Monoclinic Li5ZrP3 from first principles

This crystal was modelled from Li5TiP3 (C2/c) by replacing Ti by Zr.

Structure relaxed by PBE in the program VASP. Also run on that structure: the hybrid HSEsol (VASP). Relaxed separately: the machine-learned potential PET-OMat-S.

Computing times, on virtual CPUs of a shared server
Method | k-points | One run
PBE (VASP) | 6×6×4 | 3.5 min on 16 CPUs
HSEsol (VASP) | 3×3×2 | 5.1 min on 16 CPUs
PET-OMat-S | n/a | under 1 s on 1 CPU
One run is the wall time to compute the 18-atom cell from scratch, at fixed geometry with those k-points, plus any analysis of its bands, orbitals and charges, which differs between methods.

The formation energy's elemental references include orthorhombic P.

data_Li5ZrP3
_symmetry_space_group_name_H-M 'C2/c'
_symmetry_Int_Tables_number 15
_cell_length_a 13.294
_cell_length_b 6.029
_cell_length_c 8.466
_cell_angle_alpha 90
_cell_angle_beta 108.7
_cell_angle_gamma 90
loop_
_atom_site_label
_atom_site_fract_x
_atom_site_fract_y
_atom_site_fract_z
Li1 0.1753 0.2627 0.0987
Li2 0.1728 0.2451 0.5749
Li3 0 0.267 0.25
P1 0 0 0
P2 0.3402 0.0191 0.17
Zr1 0 0.2406 0.75

Method | Band gap (eV) | Formation energy (eV/atom) | Volume per atom (Å³) | Bulk modulus (GPa)
PBE | 0.94 | −0.821 | 17.85 | n/a
HSEsol | 1.53 | n/a | n/a | n/a
PET-OMat-S | n/a | −0.825 | 17.81 | 47

In PBE the gap is direct; the valence edge is mainly P p; the conduction edge is mainly Zr d.

At 0 K, PET-OMat-S finds no imaginary vibration at the zone centre.